Relaxed structures from a DFT study of interstitial Mo in GeO2 (P3121)

They can include metastable forms and reference structures, such as a clean host or a free molecule. Learned potentials proposed many of the starting structures, and made any amorphous part.

A periodic cell (24 Ge, 1 Mo and 48 O atoms, charge -2, net moment 2 μB), relaxed in HSE06:
73
Lattice="-4.9875 -8.6387 0 -9.9751 0 0 0 0 -11.3487" pbc="T T T"
O -10.543 -5.426 -11.211
Ge -3.785 -6.486 -11.069
O -4.404 -4.814 -10.881
O -1.812 -0.468 -10.898
Mo -11.386 -7.194 -10.72
O -8.503 -4.525 -10.492
O -9.002 -7.4 -10.336
O -11.173 -3.057 -9.998
O -6.139 -2.794 -9.985
Ge -10.1 -4.432 -9.68
Ge -7.871 -8.553 -9.643
O -4.554 -7.294 -9.59
Ge -5.286 -4.234 -9.511
Ge -13.077 -8.318 -9.169
O -11.143 -5.864 -8.959
O -3.839 -1.216 -8.984
O -8.796 -1.288 -8.89
O -6.417 -5.322 -8.786
O -6.999 -8.034 -8.229
O -4.161 -3.871 -8.212
O -9.49 -3.955 -8.057
Ge -6.195 -6.608 -7.664
O -12.24 -8.05 -7.582
Ge -8.698 -2.475 -7.626
Ge -3.648 -2.318 -7.644
Ge -11.251 -6.649 -7.388
O -7.055 -2.816 -7.109
O -2.026 -2.519 -7.078
O -4.647 -6.968 -6.955
O -9.63 -7.004 -6.917
O -4.585 -1.782 -6.274
O -7.075 -6.046 -6.237
O -12.101 -5.737 -6.172
O -9.46 -1.848 -6.173
Ge -6.213 -2.114 -5.76
Ge -3.717 -6.263 -5.669
Ge -11.105 -2.008 -5.678
Ge -8.66 -6.322 -5.64
O -6.919 -0.611 -5.326
O -4.432 -4.763 -5.188
O -1.701 -0.446 -5.178
O -9.306 -4.827 -5.048
O -8.743 -7.453 -4.335
O -13.662 -7.344 -4.313
O -11.269 -3.054 -4.297
O -6.317 -3.063 -4.293
Ge -7.629 -0.031 -3.864
Ge -2.694 -0.058 -3.797
Ge -10.293 -4.37 -3.678
Ge -5.316 -4.376 -3.747
O -3.661 -1.426 -3.34
O -6.271 -5.706 -3.2
O -8.704 -1.2 -3.16
O -11.386 -5.55 -3.074
O -11.27 -8.278 -2.885
O -4.199 -3.991 -2.474
O -6.683 -8.318 -2.435
O -9.217 -3.854 -2.404
Ge -3.495 -2.49 -1.978
Ge -11.03 -6.837 -1.857
Ge -8.561 -2.345 -1.865
Ge -6.118 -6.786 -1.816
O -9.22 -6.668 -1.723
O -6.926 -2.751 -1.418
O -1.863 -2.684 -1.428
O -4.506 -7.047 -1.257
O -4.324 -1.874 -0.589
O -9.43 -1.722 -0.49
O -6.946 -6.149 -0.449
Ge -8.687 -5.978 -0.177
Ge -6.007 -1.959 -0.153
O -6.589 -0.37 -0.086
Ge -11.08 -1.99 -0.006

A periodic cell (24 Ge, 1 Mo and 48 O atoms, charge +6), relaxed in DD-RSH-CAM:
73
Lattice="-4.9875 -8.6387 0 -9.9751 0 0 0 0 -11.3487" pbc="T T T"
Ge -3.74 -6.007 -11.312
O -9.718 -5.272 -11.201
Ge -6.293 -1.912 -11.163
O -7.086 -8.518 -10.982
O -4.557 -4.598 -10.844
O -6.784 -0.322 -10.778
O -11.145 -3.268 -10.172
O -13.423 -6.963 -9.948
O -8.778 -7.165 -9.775
O -6.367 -2.907 -9.766
Ge -12.648 -8.404 -9.422
Ge -5.364 -4.232 -9.359
Ge -7.727 -8.462 -9.332
O -3.579 -1.258 -8.976
O -8.691 -0.988 -8.803
O -6.217 -5.58 -8.739
Ge -10.817 -3.721 -8.492
O -11.274 -5.344 -8.402
O -4.136 -3.858 -8.192
O -6.552 -8.214 -8.121
O -11.644 -8.065 -8.054
O -9.198 -3.575 -8.101
Ge -3.616 -2.338 -7.667
Ge -8.411 -2.131 -7.561
Ge -5.924 -6.727 -7.51
Ge -10.934 -6.695 -7.407
O -1.801 -2.651 -7.337
O -6.838 -2.604 -7.094
O -4.277 -6.882 -7.01
O -9.371 -7.159 -6.884
O -4.294 -1.815 -6.198
O -9.372 -1.674 -6.166
O -6.779 -6.381 -6.021
O -11.752 -6.066 -5.845
Ge -10.959 -2.05 -5.751
Ge -5.957 -2.047 -5.731
Ge -8.418 -6.454 -5.648
Ge -13.557 -6.399 -5.535
O -9.196 -4.987 -5.258
O -6.694 -0.557 -5.305
O -1.732 -0.654 -5.075
O -4.039 -4.852 -4.999
Ge -10.806 -4.974 -4.685
O -11.343 -3.363 -4.702
O -6.09 -3.077 -4.364
O -13.604 -7.518 -4.261
O -8.703 -7.497 -4.098
Ge -7.634 -0.244 -3.908
Ge -5.16 -4.378 -3.785
Ge -2.634 -0.237 -3.705
O -6.163 -5.727 -3.332
O -8.686 -1.451 -3.272
O -10.839 -5.819 -3.202
O -3.757 -1.325 -3.087
Ge -10.166 -7.35 -2.804
O -11.387 -8.512 -2.741
O -6.611 -8.336 -2.28
O -4.291 -3.954 -2.346
Ge -6.069 -6.556 -1.861
O -9.916 -3.496 -1.698
Ge -3.864 -2.425 -1.748
Ge -8.756 -2.111 -1.705
O -9.272 -7.497 -1.38
O -4.514 -6.855 -1.236
O -2.175 -2.366 -1.141
O -7.3 -2.616 -1.038
Ge -1.385 -0.834 -0.825
O -7.143 -5.955 -0.675
O -12.226 -5.219 -0.692
O -9.702 -1.105 -0.647
O -4.715 -1.758 -0.463
Mo -10.888 -4.154 -0.361
Ge -8.564 -6.673 -0.049

A periodic cell (24 Ge, 1 Mo and 48 O atoms, charge +5, net moment 1 μB), relaxed in DD-RSH-CAM:
73
Lattice="-4.9875 -8.6387 0 -9.9751 0 0 0 0 -11.3487" pbc="T T T"
Ge -8.677 -6.409 -11.343
Ge -3.721 -6.054 -11.291
Ge -6.242 -1.913 -11.172
O -6.835 -8.627 -10.894
O -9.646 -5.041 -10.942
O -4.56 -4.649 -10.833
O -6.758 -0.336 -10.762
O -11.269 -3.163 -10.184
O -13.496 -7.042 -9.929
O -8.769 -7.227 -9.846
O -6.338 -2.912 -9.779
Ge -7.7 -8.489 -9.4
Ge -12.655 -8.443 -9.416
Ge -5.36 -4.252 -9.36
O -3.625 -1.237 -8.998
O -8.678 -1.044 -8.803
O -6.246 -5.564 -8.71
Ge -10.813 -3.716 -8.617
O -11.316 -5.327 -8.419
O -4.139 -3.866 -8.193
O -6.626 -8.209 -8.09
O -9.231 -3.61 -8.059
O -11.672 -8.062 -8.043
Ge -3.595 -2.338 -7.712
Ge -5.974 -6.733 -7.497
Ge -8.432 -2.171 -7.541
Ge -10.956 -6.673 -7.441
O -1.8 -2.627 -7.379
O -6.858 -2.639 -7.073
O -4.328 -6.903 -6.994
O -9.402 -7.125 -6.882
O -4.279 -1.845 -6.228
O -9.398 -1.662 -6.169
O -6.814 -6.356 -6.003
O -11.787 -6.065 -5.876
Ge -11.002 -2.027 -5.798
Ge -5.93 -2.076 -5.743
Ge -8.457 -6.426 -5.639
Ge -13.57 -6.444 -5.531
O -6.635 -0.575 -5.302
O -9.24 -4.964 -5.241
O -1.747 -0.631 -5.069
O -4.044 -4.913 -4.949
Ge -10.871 -4.945 -4.722
O -11.407 -3.337 -4.749
O -6.066 -3.106 -4.375
O -13.589 -7.586 -4.279
O -8.717 -7.452 -4.082
Ge -7.583 -0.281 -3.905
Ge -5.163 -4.404 -3.75
Ge -2.643 -0.198 -3.696
O -10.954 -5.804 -3.255
O -6.193 -5.714 -3.258
O -8.585 -1.538 -3.314
O -3.787 -1.28 -3.1
Ge -10.197 -7.271 -2.787
O -11.355 -8.498 -2.733
O -6.629 -8.328 -2.253
O -4.269 -3.933 -2.345
Ge -6.103 -6.557 -1.784
O -9.801 -3.586 -1.752
Ge -3.843 -2.394 -1.774
Ge -8.687 -2.232 -1.756
O -9.311 -7.27 -1.363
O -2.125 -2.363 -1.257
O -4.529 -6.871 -1.223
O -7.18 -2.614 -1.094
Ge -1.288 -0.873 -0.839
O -9.606 -1.159 -0.737
O -7.119 -5.952 -0.566
O -12.2 -5.35 -0.607
Mo -10.954 -4.107 -0.432
O -4.646 -1.746 -0.445

A periodic cell (24 Ge, 1 Mo and 48 O atoms, charge +4, net moment 2 μB), relaxed in DD-RSH-CAM:
73
Lattice="-4.9875 -8.6387 0 -9.9751 0 0 0 0 -11.3487" pbc="T T T"
Ge -3.667 -6.338 -11.294
Ge -6.033 -1.808 -11.227
O -1.977 -0.448 -10.97
Mo -10.412 -6.639 -10.818
O -9.596 -4.995 -10.786
O -4.328 -4.843 -10.794
O -6.473 -0.217 -10.584
O -8.691 -7.626 -10.292
O -13.831 -7.475 -10.018
O -6.183 -2.961 -9.974
O -11.268 -2.906 -9.977
Ge -5.274 -4.32 -9.435
Ge -10.287 -4.195 -9.395
Ge -7.77 -0.006 -9.381
Ge -2.774 -0.14 -9.334
O -11.092 -5.763 -8.99
O -8.665 -1.393 -8.976
O -6.333 -5.542 -8.845
O -3.788 -1.374 -8.847
O -6.704 -8.191 -8.172
O -4.233 -3.938 -8.111
O -11.848 -8.151 -8.015
O -9.352 -3.85 -8.036
Ge -6.146 -6.661 -7.563
Ge -11.215 -6.678 -7.456
Ge -3.7 -2.448 -7.472
Ge -8.644 -2.349 -7.538
O -4.54 -6.855 -7.024
O -7.053 -2.66 -7.015
O -2.063 -2.542 -6.969
O -9.615 -6.936 -6.873
O -9.539 -1.645 -6.25
O -12.072 -5.864 -6.244
O -4.576 -1.758 -6.173
O -7.043 -6.281 -6.13
Ge -8.659 -6.222 -5.654
Ge -3.709 -6.154 -5.694
Ge -6.216 -1.943 -5.7
Ge -1.145 -1.923 -5.665
O -6.881 -0.41 -5.315
O -4.338 -4.639 -5.192
O -9.077 -4.681 -5.1
O -1.764 -0.404 -5.039
O -13.685 -7.193 -4.323
O -11.139 -2.961 -4.292
O -6.327 -2.928 -4.285
O -8.861 -7.339 -4.103
Ge -12.721 -8.546 -3.911
Ge -5.304 -4.218 -3.846
Ge -10.022 -4.133 -3.755
Ge -2.736 -0.075 -3.712
O -6.226 -5.604 -3.333
O -10.825 -5.56 -3.203
O -8.755 -1.046 -3.159
O -3.8 -1.238 -3.115
O -11.432 -8.222 -2.788
Ge -10.206 -7.079 -2.838
O -4.392 -3.868 -2.417
O -9.045 -3.674 -2.436
O -6.94 -8.064 -2.235
Ge -5.88 -6.533 -1.972
Ge -8.543 -2.145 -1.859
Ge -3.705 -2.426 -1.847
O -4.318 -6.901 -1.451
O -2.051 -2.619 -1.408
O -9.411 -7.273 -1.271
O -6.955 -2.235 -1.25
Ge -7.822 -7.688 -0.545
O -6.819 -6.301 -0.534
O -4.421 -1.651 -0.478
O -9.546 -1.638 -0.533
O -11.96 -6.252 -0.342
Ge -11.134 -2.01 -0.092

A periodic cell (24 Ge, 1 Mo and 48 O atoms, charge +2), relaxed in DD-RSH-CAM:
73
Lattice="-4.9875 -8.6387 0 -9.9751 0 0 0 0 -11.3487" pbc="T T T"
Ge -3.716 -6.327 -11.288
O -7.133 -0.201 -11.043
O -4.369 -4.751 -10.798
O -1.352 -0.546 -10.795
O -9.156 -5.122 -10.453
O -8.693 -7.804 -10.233
O -11.309 -3.263 -10.196
Mo -4.096 -3.145 -10.089
O -5.591 -2.473 -10.094
Ge -7.21 -4.435 -10.027
O -13.86 -7.237 -9.862
Ge -2.443 -0.1 -9.557
Ge -12.833 -8.596 -9.523
Ge -10.321 -4.391 -9.344
O -6.661 -5.723 -8.987
O -3.328 -1.504 -8.987
O -8.774 -1.27 -8.92
O -11.375 -5.581 -8.786
O -3.917 -3.701 -8.328
O -11.763 -8.236 -8.215
O -9.216 -3.783 -8.177
O -6.719 -8.243 -8.094
Ge -6.266 -6.647 -7.591
Ge -11.233 -6.764 -7.525
Ge -8.623 -2.275 -7.541
Ge -3.446 -2.314 -7.394
O -9.59 -6.923 -7.066
O -4.629 -6.705 -7.106
O -7.006 -2.566 -7.034
O -1.865 -2.514 -6.861
O -4.521 -1.635 -6.282
O -12.092 -6.194 -6.165
O -7.113 -6.116 -6.202
O -9.406 -1.646 -6.151
Ge -8.733 -6.333 -5.695
Ge -3.759 -6.282 -5.69
Ge -6.132 -1.916 -5.696
Ge -10.979 -1.856 -5.516
O -9.339 -4.822 -5.171
O -4.242 -4.743 -5.105
O -6.784 -0.435 -5.128
O -1.687 -0.378 -5.004
O -13.874 -7.405 -4.39
O -8.835 -7.418 -4.362
O -6.104 -2.931 -4.319
O -11.13 -2.977 -4.246
Ge -10.155 -4.3 -3.758
Ge -7.841 -0.005 -3.837
Ge -7.739 -8.566 -3.733
Ge -5.137 -4.213 -3.736
O -11.301 -5.455 -3.201
O -8.804 -1.274 -3.201
O -6.215 -5.398 -3.118
O -3.629 -1.271 -3.099
O -11.891 -8.096 -2.464
O -9.029 -3.946 -2.51
O -4.054 -3.857 -2.426
O -6.914 -7.989 -2.344
Ge -3.186 -2.466 -1.963
Ge -11.309 -6.567 -1.925
Ge -8.476 -2.417 -1.94
Ge -6.209 -6.525 -1.845
O -1.501 -2.543 -1.649
O -6.83 -2.371 -1.508
O -9.706 -6.893 -1.384
O -4.642 -6.867 -1.261
Ge -5.947 -1.012 -0.755
O -12.127 -5.961 -0.533
O -7.187 -5.991 -0.48
O -9.222 -2.096 -0.408
O -3.466 -2.261 -0.197
Ge -10.887 -2.082 -0.086
Ge -8.767 -6.56 -0.034

A periodic cell (24 Ge, 1 Mo and 48 O atoms, charge +1, net moment 1 μB), relaxed in DD-RSH-CAM:
73
Lattice="-4.9875 -8.6387 0 -9.9751 0 0 0 0 -11.3487" pbc="T T T"
O -8.913 -0.583 -11.334
Ge -6.167 -2.018 -11.222
O -9.264 -4.6 -11.073
O -4.36 -4.756 -10.879
O -2.252 -0.475 -10.885
O -6.512 -0.428 -10.677
O -11.156 -2.883 -10.007
O -13.516 -7.164 -9.92
O -8.756 -7.134 -9.899
O -6.142 -2.979 -9.803
Ge -10.159 -4.181 -9.542
Ge -12.604 -8.555 -9.45
Ge -7.884 -8.555 -9.397
Ge -5.153 -4.309 -9.402
O -11.017 -5.558 -9.032
O -6.149 -5.6 -8.893
O -8.614 -1.181 -8.857
O -3.825 -1.188 -8.732
O -9.058 -3.812 -8.299
O -6.686 -8.191 -8.225
O -11.652 -8.087 -8.099
O -4.07 -3.88 -8.145
Ge -6.037 -6.73 -7.609
Ge -10.999 -6.587 -7.633
Ge -8.496 -2.338 -7.606
Ge -3.587 -2.363 -7.493
O -4.419 -6.955 -7.099
O -9.429 -6.95 -7.033
O -6.908 -2.619 -7.044
O -1.964 -2.628 -6.99
O -11.928 -5.888 -6.36
O -6.9 -6.195 -6.223
O -9.401 -1.871 -6.223
O -4.459 -1.828 -6.108
Ge -13.519 -6.221 -5.815
Ge -8.506 -6.417 -5.687
Ge -10.995 -2.105 -5.654
Ge -6.102 -2.017 -5.658
O -4.292 -4.767 -5.278
O -9.126 -4.907 -5.174
O -1.634 -0.599 -5.103
O -6.769 -0.531 -5.122
O -13.576 -7.22 -4.424
O -8.58 -7.477 -4.319
O -11.028 -3.151 -4.279
O -6.269 -3.098 -4.332
Ge -12.793 -8.637 -3.875
Ge -5.272 -4.421 -3.918
Ge -10.094 -4.516 -3.823
Ge -2.639 -0.162 -3.8
O -11.152 -5.781 -3.358
O -6.241 -5.739 -3.37
O -3.639 -1.416 -3.229
O -9.041 -1.016 -3.25
O -6.561 -8.316 -2.457
O -9.034 -4.32 -2.467
O -4.352 -4.038 -2.522
O -11.895 -8.264 -2.433
Ge -11.205 -6.772 -1.96
Ge -6.216 -6.669 -1.955
Ge -3.78 -2.542 -1.932
Mo -9.655 -0.771 -1.431
O -9.651 -7.032 -1.272
O -4.668 -7.049 -1.241
Ge -8.856 -3.174 -1.212
O -2.278 -2.894 -1.206
O -7.176 -2.924 -0.949
O -7.154 -6.073 -0.666
O -12.121 -6.004 -0.727
O -4.7 -1.81 -0.701
Ge -1.429 -1.903 -0.071
Ge -8.732 -6.297 -0.043
Ge -3.668 -6.243 -0.004

A periodic cell (24 Ge, 1 Mo and 48 O atoms, net moment 2 μB), relaxed in DD-RSH-CAM:
73
Lattice="-4.9875 -8.6387 0 -9.9751 0 0 0 0 -11.3487" pbc="T T T"
Ge -13.602 -6.332 -11.274
Ge -6.017 -1.934 -11.265
Ge -8.589 -6.441 -11.121
O -7.488 -8.358 -10.86
O -9.352 -4.891 -10.91
O -4.227 -4.809 -10.771
O -6.802 -0.493 -10.735
O -11.202 -3.049 -10.209
O -6.26 -3.08 -9.997
O -13.754 -7.394 -9.942
Ge -10.262 -4.334 -9.563
O -9.03 -7.02 -9.525
Ge -5.234 -4.335 -9.459
Ge -7.754 -0.025 -9.392
Ge -8.06 -8.428 -9.23
O -6.225 -5.628 -8.921
O -11.361 -5.478 -8.888
O -8.792 -1.235 -8.777
O -3.853 -1.233 -8.772
O -9.291 -3.868 -8.197
O -11.734 -8.137 -8.104
O -4.29 -3.86 -8.1
O -6.947 -8.1 -7.969
Ge -11.215 -6.585 -7.588
Ge -6.295 -6.581 -7.495
Ge -8.713 -2.402 -7.531
Ge -3.735 -2.366 -7.492
O -7.107 -2.591 -6.95
O -4.744 -6.998 -6.895
O -9.662 -6.783 -6.897
O -2.144 -2.608 -6.885
O -12.169 -6.027 -6.272
O -7.213 -5.76 -6.283
O -9.592 -1.89 -6.128
O -4.601 -1.761 -6.139
Ge -3.76 -6.305 -5.68
Ge -8.808 -5.972 -5.657
Ge -1.227 -1.971 -5.598
Ge -6.228 -1.941 -5.627
O -4.443 -4.785 -5.281
O -6.811 -0.414 -5.121
O -1.666 -0.372 -5.128
O -9.596 -4.581 -5.046
O -13.7 -7.276 -4.253
O -8.631 -7.066 -4.33
O -6.246 -2.977 -4.254
O -11.433 -2.943 -4.096
Ge -7.708 -8.412 -3.927
Ge -5.2 -4.263 -3.837
Ge -12.714 -8.586 -3.742
Ge -10.244 -4.257 -3.412
O -8.7 -1.239 -3.181
O -3.638 -1.054 -3.247
O -10.918 -5.808 -3.098
O -6.147 -5.507 -3.146
O -3.897 -3.91 -2.779
O -8.775 -3.876 -2.62
Ge -2.671 -2.74 -2.56
O -11.704 -8.255 -2.391
O -6.834 -8.023 -2.415
Ge -8.373 -2.369 -1.905
Ge -6.146 -6.527 -1.78
O -11.239 -3.596 -1.8
Ge -11.021 -6.836 -1.731
O -6.758 -2.487 -1.371
O -4.568 -6.907 -1.252
Mo -3.004 -0.749 -1.176
O -9.466 -7.295 -1.064
O -9.373 -1.926 -0.585
O -11.98 -6.196 -0.461
O -7.109 -5.91 -0.513
Ge -11.071 -2.295 -0.426
O -4.378 -1.7 -0.204

A periodic cell (24 Ge, 1 Mo and 48 O atoms, charge -1, net moment 1 μB), relaxed in DD-RSH-CAM:
73
Lattice="-4.9875 -8.6387 0 -9.9751 0 0 0 0 -11.3487" pbc="T T T"
O -10.537 -5.467 -11.209
Ge -13.708 -6.539 -11.123
O -6.477 -0.434 -10.987
O -1.888 -0.53 -10.862
O -4.304 -4.905 -10.826
Mo -11.304 -7.232 -10.661
O -8.503 -4.597 -10.496
O -8.987 -7.415 -10.33
O -11.106 -3.075 -10.073
O -6.099 -2.945 -10.037
O -4.564 -7.401 -9.746
Ge -10.078 -4.435 -9.715
Ge -7.887 -8.57 -9.615
Ge -5.207 -4.303 -9.503
Ge -13.145 -8.3 -9.199
O -11.07 -5.846 -8.977
O -8.704 -1.276 -8.921
O -3.858 -1.178 -8.918
O -6.322 -5.356 -8.758
O -7.004 -7.998 -8.259
O -4.107 -3.845 -8.253
O -9.471 -3.901 -8.131
O -12.126 -8.042 -7.782
Ge -8.703 -2.454 -7.653
Ge -6.245 -6.608 -7.617
Ge -3.666 -2.313 -7.632
Ge -11.231 -6.614 -7.425
O -7.099 -2.742 -7.083
O -2.065 -2.465 -7.056
O -4.667 -6.953 -7
O -9.663 -6.959 -6.87
O -4.618 -1.853 -6.281
O -7.118 -6.083 -6.22
O -12.16 -5.797 -6.248
O -9.507 -1.844 -6.245
Ge -6.231 -2.088 -5.755
Ge -3.754 -6.274 -5.705
Ge -11.111 -2.018 -5.684
Ge -8.682 -6.344 -5.595
O -6.835 -0.562 -5.277
O -4.455 -4.811 -5.188
O -1.659 -0.484 -5.122
O -9.333 -4.896 -4.965
O -13.641 -7.35 -4.381
O -11.255 -3.104 -4.354
O -8.702 -7.486 -4.332
O -6.32 -3.079 -4.341
Ge -7.64 -0.004 -3.873
Ge -5.324 -4.361 -3.78
Ge -2.649 -0.056 -3.784
Ge -10.304 -4.357 -3.646
O -3.622 -1.384 -3.315
O -6.249 -5.662 -3.172
O -8.687 -1.2 -3.226
O -11.359 -5.514 -2.95
O -11.437 -8.223 -2.732
O -6.655 -8.263 -2.45
O -4.238 -3.925 -2.528
O -9.251 -3.782 -2.41
Ge -3.534 -2.464 -1.993
Ge -8.623 -2.277 -1.897
Ge -11.021 -6.8 -1.798
Ge -6.092 -6.757 -1.836
O -9.256 -6.715 -1.658
O -1.938 -2.661 -1.412
O -7.011 -2.575 -1.38
O -4.48 -6.981 -1.297
O -4.405 -1.861 -0.65
O -9.519 -1.641 -0.576
O -6.953 -6.188 -0.482
Ge -8.661 -6.028 -0.154
Ge -6.016 -2.008 -0.105
Ge -11.117 -1.984 -0.034

A periodic cell (24 Ge, 1 Mo and 48 O atoms, charge -2, net moment 2 μB), relaxed in DD-RSH-CAM:
73
Lattice="-4.9875 -8.6387 0 -9.9751 0 0 0 0 -11.3487" pbc="T T T"
O -10.501 -5.472 -11.187
Ge -13.745 -6.537 -11.067
O -4.39 -4.895 -10.858
O -1.837 -0.557 -10.853
Mo -11.353 -7.22 -10.727
O -8.978 -7.445 -10.379
O -8.487 -4.61 -10.444
O -11.107 -3.116 -10.053
O -6.092 -2.841 -10.038
Ge -10.074 -4.477 -9.682
Ge -7.87 -8.565 -9.646
O -4.505 -7.378 -9.638
Ge -5.248 -4.249 -9.534
Ge -13.05 -8.338 -9.151
O -11.074 -5.89 -8.949
O -3.845 -1.16 -8.927
O -6.342 -5.305 -8.766
O -8.729 -1.297 -8.848
O -7.012 -7.963 -8.289
O -4.121 -3.824 -8.288
O -9.506 -3.935 -8.088
Ge -3.675 -2.305 -7.651
O -12.326 -7.963 -7.561
Ge -6.26 -6.572 -7.646
Ge -8.721 -2.488 -7.618
Ge -11.294 -6.611 -7.389
O -7.119 -2.832 -7.058
O -2.078 -2.445 -7.062
O -4.735 -6.921 -6.945
O -9.739 -7.006 -6.811
O -7.181 -6.043 -6.279
O -4.641 -1.868 -6.299
O -12.179 -5.682 -6.245
O -9.515 -1.882 -6.202
Ge -6.241 -2.156 -5.75
Ge -3.743 -6.261 -5.711
Ge -1.158 -2.007 -5.682
Ge -8.715 -6.331 -5.61
O -6.906 -0.661 -5.305
O -4.475 -4.816 -5.169
O -1.682 -0.471 -5.127
O -9.346 -4.865 -5.004
O -13.599 -7.348 -4.395
O -8.67 -7.446 -4.325
O -11.28 -3.073 -4.342
O -6.301 -3.098 -4.303
Ge -12.572 -8.636 -3.89
Ge -2.657 -0.043 -3.775
Ge -5.305 -4.38 -3.742
Ge -10.305 -4.333 -3.672
O -3.613 -1.384 -3.3
O -6.226 -5.679 -3.134
O -8.623 -1.12 -3.113
O -11.352 -5.493 -3.007
O -11.249 -8.173 -2.944
O -4.178 -3.942 -2.53
O -9.231 -3.749 -2.467
O -6.67 -8.271 -2.434
Ge -3.489 -2.477 -1.986
Ge -10.995 -6.804 -1.859
Ge -8.556 -2.296 -1.874
Ge -6.106 -6.774 -1.792
O -9.215 -6.618 -1.709
O -6.963 -2.733 -1.395
O -1.886 -2.664 -1.416
O -4.517 -7.04 -1.233
O -4.351 -1.927 -0.622
O -9.461 -1.728 -0.526
O -6.96 -6.192 -0.445
Ge -8.676 -6.014 -0.152
Ge -6.008 -1.974 -0.167
O -6.543 -0.392 -0.099
Ge -11.074 -2.022 -0.013

A periodic cell (24 Ge and 48 O atoms), relaxed in HSE06:
72
Lattice="-4.9875 -8.6387 0 -9.9751 0 0 0 0 -11.3487" pbc="T T T"
Ge -8.589 -6.245 -11.345
Ge -11.088 -1.934 -11.346
Ge -6.093 -1.935 -11.347
O -9.191 -4.714 -10.808
O -4.216 -4.725 -10.828
O -6.711 -0.399 -10.826
O -1.716 -0.396 -10.814
O -13.721 -7.329 -9.979
O -8.743 -7.326 -9.988
O -11.238 -3.014 -9.987
O -6.219 -2.997 -9.973
Ge -12.696 -8.63 -9.458
Ge -7.71 -8.62 -9.456
Ge -10.21 -4.307 -9.455
Ge -5.204 -4.308 -9.458
O -11.23 -5.617 -8.944
O -6.231 -5.604 -8.932
O -8.723 -1.304 -8.948
O -3.746 -1.284 -8.935
O -11.72 -8.212 -8.077
O -6.734 -8.198 -8.077
O -9.245 -3.885 -8.067
O -4.215 -3.892 -8.087
Ge -11.095 -6.674 -7.566
Ge -6.108 -6.664 -7.557
Ge -8.611 -2.35 -7.561
Ge -3.613 -2.351 -7.565
O -9.456 -6.901 -7.048
O -4.472 -6.906 -7.031
O -6.976 -2.597 -7.032
O -1.974 -2.575 -7.04
O -11.95 -6.018 -6.197
O -6.967 -6.011 -6.19
O -9.464 -1.674 -6.202
O -4.476 -1.707 -6.197
Ge -8.607 -6.246 -5.675
Ge -3.613 -6.248 -5.667
Ge -6.114 -1.937 -5.671
Ge -1.123 -1.917 -5.671
O -9.227 -4.708 -5.159
O -4.23 -4.71 -5.151
O -6.723 -0.397 -5.156
O -1.741 -0.38 -5.151
O -13.713 -7.309 -4.291
O -8.747 -7.309 -4.301
O -11.224 -2.978 -4.297
O -6.243 -2.995 -4.294
Ge -12.688 -8.612 -3.778
Ge -7.718 -8.605 -3.778
Ge -10.208 -4.289 -3.784
Ge -5.215 -4.295 -3.777
O -11.238 -5.583 -3.257
O -6.235 -5.598 -3.252
O -3.746 -1.277 -3.264
O -8.722 -1.271 -3.248
O -11.678 -8.201 -2.421
O -6.729 -8.195 -2.405
O -9.211 -3.879 -2.416
O -4.219 -3.877 -2.41
Ge -11.078 -6.658 -1.897
Ge -6.097 -6.665 -1.883
Ge -8.591 -2.348 -1.886
Ge -3.604 -2.339 -1.891
O -9.431 -6.871 -1.388
O -4.455 -6.906 -1.373
O -6.952 -2.591 -1.364
O -1.96 -2.566 -1.38
O -11.932 -6.032 -0.513
O -6.941 -6.024 -0.499
O -9.444 -1.708 -0.508
O -4.456 -1.698 -0.515
Ge -13.575 -6.263 0

A periodic cell (24 Ge, 1 Mo and 48 O atoms, charge +3, net moment 1 μB), relaxed in HSE06:
73
Lattice="-4.9875 -8.6387 0 -9.9751 0 0 0 0 -11.3487" pbc="T T T"
Ge -3.805 -6.51 -11.343
Ge -1.211 -1.901 -11.296
Mo -10.298 -6.588 -11.029
O -9.88 -4.787 -10.916
O -1.923 -0.376 -10.858
Ge -7.232 -5.19 -10.764
O -3.705 -4.932 -10.554
O -6.613 -0.544 -10.622
O -6.063 -3.433 -10.266
O -14.006 -7.686 -10.074
O -8.971 -7.387 -10.026
O -11.454 -2.843 -9.82
Ge -2.929 -0.062 -9.489
Ge -4.843 -4.385 -9.381
Ge -7.866 -0.175 -9.437
Ge -10.5 -4.197 -9.349
O -11.158 -5.837 -9.03
O -6.129 -5.594 -9.008
O -8.755 -1.573 -8.963
O -3.943 -1.345 -8.917
O -11.931 -8.275 -8.058
O -6.958 -8.161 -8.14
O -9.396 -4.003 -8.03
O -4.172 -3.886 -7.905
Ge -6.232 -6.705 -7.586
Ge -11.266 -6.784 -7.518
Ge -8.681 -2.487 -7.484
Ge -3.69 -2.267 -7.452
O -4.602 -6.885 -7.068
O -7.035 -2.78 -7.023
O -2.025 -2.423 -7.028
O -9.664 -7.033 -6.867
O -12.12 -5.898 -6.31
O -7.115 -6.041 -6.235
O -9.495 -1.697 -6.166
O -4.595 -1.65 -6.12
Ge -8.747 -6.158 -5.696
Ge -3.755 -6.181 -5.704
Ge -6.25 -1.969 -5.686
Ge -1.169 -1.811 -5.657
O -7.016 -0.449 -5.363
O -9.21 -4.58 -5.192
O -4.365 -4.644 -5.19
O -1.782 -0.243 -5.157
O -13.791 -7.255 -4.337
O -11.313 -2.869 -4.276
O -6.346 -2.918 -4.227
O -8.853 -7.228 -4.118
Ge -12.778 -8.594 -3.884
Ge -5.287 -4.214 -3.779
Ge -10.224 -4.133 -3.82
Ge -7.631 -8.57 -3.695
O -11.083 -5.607 -3.438
O -6.237 -5.57 -3.214
O -3.737 -1.152 -3.179
O -8.829 -1.108 -3.118
Ge -10.28 -7.025 -2.879
O -11.412 -8.308 -2.814
O -9.25 -3.785 -2.438
O -4.262 -3.829 -2.424
O -6.653 -8.126 -2.347
Ge -5.729 -6.698 -2.007
Ge -3.591 -2.329 -1.892
Ge -8.684 -2.263 -1.831
O -4.044 -7.005 -1.664
O -9.46 -6.938 -1.357
O -7.062 -2.623 -1.291
O -1.97 -2.604 -1.348
O -4.459 -1.689 -0.514
O -9.517 -1.721 -0.393
O -5.903 -6.103 -0.325
O -11.957 -6.6 -0.22
Ge -6.071 -2.011 -0.014
